Relaxed structures: Zr3Zn4Se

In Zr3Zn4Se, one Zn atom in 16 was replaced by Mg, Fe or In. All runs used one cell of 32 atoms, in which the atoms and the lattice relaxed.

Mg substituting for Zn in Zr3Zn4Se (I4/mcm), 1 in 16, relaxed in r2SCAN:
32
Lattice="-0.0004 7.4044 -0.0106 7.4044 -0.0004 -0.0106 0.0148 0.0148 -10.3432" pbc="T T T"
Zr 2.562 6.265 -10.342
Zn 2.597 1.124 -8.424
Zn 6.36 2.658 -8.415
Zn 1.088 4.791 -8.373
Zn 4.826 6.299 -8.435
Zr 3.702 3.768 -7.81
Zr 0.065 7.405 -7.81
Zn 2.686 6.388 -7.155
Mg 4.751 1.048 -7.07
Zn 1.077 2.652 -7.135
Zn 6.354 4.779 -7.146
Se 3.7 3.628 -5.212
Zr 1.182 4.884 -5.174
Se 7.33 7.402 -5.223
Zr 2.433 1.152 -5.09
Zr 6.318 2.616 -5.109
Zr 4.854 6.135 -5.1
Zn 4.762 1.059 -3.257
Zn 1.073 2.658 -3.155
Zn 6.36 4.775 -3.166
Zn 2.628 6.33 -3.207
Zr 0.013 0.013 -2.606
Zr 3.715 3.715 -2.616
Zn 2.648 1.07 -1.976
Zn 6.313 2.611 -1.998
Zn 1.094 4.797 -1.96
Zn 4.772 6.35 -1.987
Se 0.008 0.003 -0.032
Zr 4.877 1.175 -0.018
Zr 1.164 2.549 -0.038
Se 3.705 3.71 -0.043
Zr 6.251 4.866 -0.049

Mg substituting for Zn in Zr3Zn4Se (I4/mcm), 1 in 16, relaxed in PBEsol:
32
Lattice="-0.0023 7.3277 -0.0092 7.3277 -0.0023 -0.0092 0.0129 0.0129 -10.2702" pbc="T T T"
Zr 2.53 6.195 -10.27
Zn 2.575 1.104 -8.383
Zn 6.298 2.633 -8.374
Zn 4.766 6.238 -8.392
Zn 1.068 4.733 -8.333
Zr 3.659 3.725 -7.75
Zr 0.06 7.324 -7.75
Zn 1.069 2.616 -7.069
Zn 6.279 4.732 -7.078
Zn 2.649 6.314 -7.087
Mg 4.706 1.04 -7
Se 3.658 3.587 -5.171
Se 7.249 7.32 -5.18
Zr 2.401 1.14 -5.052
Zr 6.251 2.586 -5.071
Zr 1.169 4.834 -5.137
Zr 4.802 6.064 -5.062
Zn 4.714 1.049 -3.252
Zn 6.295 4.725 -3.153
Zn 2.598 6.263 -3.198
Zn 1.063 2.632 -3.144
Zr 0.011 0.013 -2.585
Zr 3.676 3.674 -2.594
Zn 6.247 2.582 -1.966
Zn 4.72 6.285 -1.958
Zn 2.622 1.058 -1.948
Zn 1.084 4.749 -1.928
Zr 6.182 4.819 -0.052
Se 0.009 0.005 -0.029
Zr 4.827 1.162 -0.019
Zr 1.157 2.519 -0.043
Se 3.667 3.671 -0.038

Mg substituting for Zn in Zr3Zn4Se (I4/mcm), 1 in 16, relaxed in HSE06:
32
Lattice="0.0013 7.4206 -0.0108 7.4206 0.0013 -0.0108 0.0152 0.0152 -10.3545" pbc="T T T"
Zr 2.571 6.281 -10.353
Zn 4.838 6.319 -8.456
Zn 2.608 1.127 -8.445
Zn 6.367 2.658 -8.432
Zn 1.095 4.805 -8.397
Zr 3.715 3.773 -7.821
Zr 0.064 7.424 -7.821
Mg 4.767 1.057 -7.065
Zn 1.087 2.653 -7.13
Zn 6.364 4.798 -7.14
Zn 2.685 6.395 -7.146
Se 3.71 3.643 -5.217
Zr 1.179 4.889 -5.176
Se 7.354 7.421 -5.228
Zr 2.449 1.15 -5.099
Zr 6.332 2.622 -5.122
Zr 4.861 6.16 -5.11
Zn 4.776 1.066 -3.278
Zn 1.079 2.66 -3.174
Zn 6.371 4.79 -3.185
Zn 2.631 6.341 -3.224
Zr 0.012 0.012 -2.607
Zr 3.723 3.723 -2.618
Zn 2.651 1.076 -1.964
Zn 6.324 2.615 -1.99
Zn 4.787 6.362 -1.975
Zn 1.1 4.809 -1.947
Se 0.008 0.003 -0.033
Zr 4.887 1.177 -0.017
Zr 1.162 2.559 -0.037
Se 3.714 3.719 -0.044
Zr 6.27 4.873 -0.048

Fe substituting for Zn in Zr3Zn4Se (I4/mcm), 1 in 16, spin-polarized, relaxed in r2SCAN:
32
Lattice="0.0315 7.3656 -0.0068 7.3656 0.0315 -0.0068 0.0094 0.0094 -10.3262" pbc="T T T"
Zr 4.858 1.191 -10.328
Zr 1.194 2.534 -10.328
Zr 6.232 4.893 -10.334
Zn 2.686 1.065 -8.352
Zn 6.295 2.628 -8.364
Zn 1.11 4.777 -8.373
Zn 4.764 6.385 -8.359
Zr 7.344 0.062 -7.763
Zr 3.729 3.677 -7.763
Zn 1.086 2.642 -7.165
Zn 6.34 4.785 -7.172
Zn 2.667 6.334 -7.112
Fe 4.768 1.101 -6.948
Zr 2.507 1.165 -5.172
Zr 6.231 2.564 -5.189
Se 3.702 3.664 -5.183
Zr 1.181 4.848 -5.182
Zr 4.863 6.205 -5.178
Se 7.362 7.401 -5.19
Zn 4.758 1.091 -3.219
Zn 1.076 2.625 -3.196
Zn 6.324 4.774 -3.202
Zn 2.638 6.305 -3.221
Zr 3.697 3.705 -2.599
Zr 0.038 7.364 -2.599
Zn 2.636 1.067 -1.977
Zn 6.312 2.645 -1.966
Zn 1.081 4.748 -1.965
Zn 4.766 6.335 -1.984
Se 0.001 0.008 -0.009
Se 3.707 3.7 -0.016
Zr 2.549 6.216 -0.03

Fe substituting for Zn in Zr3Zn4Se (I4/mcm), 1 in 16, spin-polarized, relaxed in PBEsol:
32
Lattice="0.005 7.2799 -0.0032 7.2799 0.005 -0.0032 0.0044 0.0044 -10.2509" pbc="T T T"
Se 7.279 0.021 -10.235
Zr 4.787 1.149 -10.249
Zr 1.164 2.501 -10.236
Se 3.658 3.642 -10.235
Zr 6.144 4.806 -10.239
Zn 2.634 1.031 -8.314
Zn 6.192 2.555 -8.312
Zn 1.098 4.735 -8.305
Zn 4.674 6.276 -8.317
Zr 7.206 0.043 -7.666
Zr 3.681 3.568 -7.666
Zn 1.047 2.616 -7.09
Zn 6.259 4.689 -7.093
Zn 2.626 6.264 -7.025
Fe 4.679 1.042 -6.94
Zr 2.557 1.198 -5.171
Zr 6.039 2.402 -5.23
Zr 4.84 6.199 -5.175
Se 0.065 0.005 -5.11
Se 3.648 3.707 -5.113
Zr 1.148 4.786 -5.144
Zn 4.695 1.057 -3.153
Zn 1.029 2.579 -3.234
Zn 6.222 4.671 -3.237
Zn 2.609 6.246 -3.218
Zr 3.624 3.635 -2.555
Zr 7.277 7.267 -2.559
Zn 1.042 4.679 -1.961
Zn 2.571 1.058 -1.934
Zn 6.236 2.599 -1.915
Zn 4.701 6.214 -1.938
Zr 2.481 6.118 -0.05

Fe substituting for Zn in Zr3Zn4Se (I4/mcm), 1 in 16, spin-polarized, relaxed in HSE06:
32
Lattice="0.0428 7.3874 -0.0083 7.3874 0.0428 -0.0083 0.0116 0.0116 -10.3429" pbc="T T T"
Zr 6.26 4.909 -10.354
Zr 1.194 2.545 -10.345
Zn 2.705 1.078 -8.381
Zn 6.314 2.642 -8.388
Zn 1.123 4.795 -8.408
Zn 4.793 6.42 -8.39
Zr 7.386 0.073 -7.788
Zr 3.745 3.714 -7.788
Zn 1.107 2.648 -7.17
Zn 6.363 4.822 -7.178
Zn 2.68 6.353 -7.109
Fe 4.78 1.108 -6.891
Se 7.327 0.051 -5.203
Zr 2.491 1.157 -5.165
Zr 6.293 2.621 -5.176
Se 3.723 3.655 -5.203
Zr 1.192 4.864 -5.189
Zr 4.872 6.207 -5.173
Zn 4.774 1.101 -3.272
Zn 1.093 2.638 -3.2
Zn 6.354 4.808 -3.209
Zn 2.645 6.318 -3.236
Zr 0.008 0.005 -2.602
Zr 3.72 3.723 -2.61
Zn 2.649 1.077 -1.973
Zn 6.329 2.656 -1.972
Zn 4.792 6.364 -1.982
Zn 1.096 4.769 -1.942
Se 0.002 0.003 -0.018
Zr 4.867 1.194 -0.026
Se 3.718 3.717 -0.026
Zr 2.576 6.248 -0.025

In substituting for Zn in Zr3Zn4Se (I4/mcm), 1 in 16, relaxed in r2SCAN:
32
Lattice="-0.0099 7.4265 0.0064 7.4265 -0.0099 0.0064 -0.009 -0.009 -10.3386" pbc="T T T"
Zn 2.541 1.082 -8.417
Zn 6.412 2.694 -8.447
Zn 1.048 4.766 -8.362
Zn 4.791 6.249 -8.41
Zr 3.673 3.74 -7.752
Zr 0.022 7.391 -7.752
Zn 2.631 6.349 -7.153
In 4.786 1.067 -7.124
Zn 1.055 2.631 -7.113
Zn 6.34 4.763 -7.106
Se 3.688 3.696 -5.155
Zr 1.166 4.884 -5.159
Zr 2.486 1.163 -5.12
Zr 6.291 2.573 -5.079
Zr 4.871 6.194 -5.114
Se 7.404 7.397 -5.149
Zn 4.779 1.061 -3.186
Zn 1.075 2.645 -3.162
Zn 6.354 4.783 -3.156
Zn 2.628 6.347 -3.188
Zr 0 0.005 -2.584
Zr 3.713 3.708 -2.578
Zn 2.639 1.062 -1.97
Zn 6.342 2.623 -1.966
Zn 1.077 4.795 -1.965
Zn 4.77 6.348 -1.964
Se 7.424 -0.008 -0.001
Zr 4.877 1.159 -0.013
Zr 1.175 2.543 -0.032
Se 3.71 3.706 -0.001
Zr 6.251 4.883 -0.025
Zr 2.531 6.249 0.006

In substituting for Zn in Zr3Zn4Se (I4/mcm), 1 in 16, relaxed in PBEsol:
32
Lattice="-0.0093 7.3492 0.006 7.3492 -0.0093 0.006 -0.0085 -0.0085 -10.2691" pbc="T T T"
Zn 2.515 1.071 -8.38
Zn 6.344 2.665 -8.408
Zn 4.74 6.185 -8.374
Zn 1.036 4.715 -8.326
Zr 3.633 3.697 -7.702
Zr 0.018 7.312 -7.702
In 4.735 1.056 -7.06
Zn 2.603 6.282 -7.086
Zn 1.042 2.603 -7.046
Zn 6.273 4.712 -7.04
Zr 2.461 1.154 -5.083
Se 3.653 3.657 -5.124
Zr 1.155 4.834 -5.122
Zr 4.824 6.131 -5.077
Se 7.327 7.323 -5.118
Zr 6.224 2.545 -5.04
Zn 4.728 1.048 -3.185
Zn 1.065 2.619 -3.153
Zn 2.601 6.281 -3.184
Zn 6.289 4.735 -3.147
Zr -0.001 0.005 -2.569
Zr 3.675 3.669 -2.563
Zn 2.614 1.049 -1.938
Zn 6.273 2.594 -1.937
Zn 1.069 4.749 -1.936
Zn 4.719 6.284 -1.932
Se 0 0.006 -0.009
Zr 4.829 1.15 -0.007
Zr 1.165 2.519 -0.036
Se 3.676 3.67 -0.003
Zr 6.189 4.835 -0.03
Zr 2.502 6.181 0.007

In substituting for Zn in Zr3Zn4Se (I4/mcm), 1 in 16, relaxed in HSE06:
32
Lattice="-0.0104 7.4428 0.0071 7.4428 -0.0104 0.0071 -0.01 -0.01 -10.3472" pbc="T T T"
Zn 6.421 2.694 -8.465
Zn 2.548 1.082 -8.429
Zn 1.053 4.78 -8.381
Zn 4.799 6.264 -8.422
Zr 3.682 3.74 -7.756
Zr 0.014 7.409 -7.756
In 4.803 1.076 -7.129
Zn 1.061 2.63 -7.106
Zn 6.347 4.778 -7.099
Zn 2.628 6.354 -7.142
Se 3.695 3.707 -5.158
Zr 1.165 4.892 -5.159
Se 7.423 7.411 -5.151
Zr 2.501 1.162 -5.132
Zr 6.298 2.571 -5.09
Zr 4.878 6.217 -5.125
Zn 4.795 1.068 -3.201
Zn 1.082 2.646 -3.181
Zn 6.362 4.798 -3.174
Zn 2.63 6.357 -3.204
Zr 0.002 0.005 -2.588
Zr 3.721 3.718 -2.581
Zn 2.644 1.066 -1.957
Zn 1.08 4.807 -1.951
Zn 6.354 2.628 -1.949
Zn 4.782 6.361 -1.949
Se 7.441 -0.008 -0.002
Zr 4.883 1.156 -0.005
Zr 1.178 2.548 -0.028
Se 3.718 3.714 -0.002
Zr 6.264 4.894 -0.021
Zr 2.538 6.264 0.006
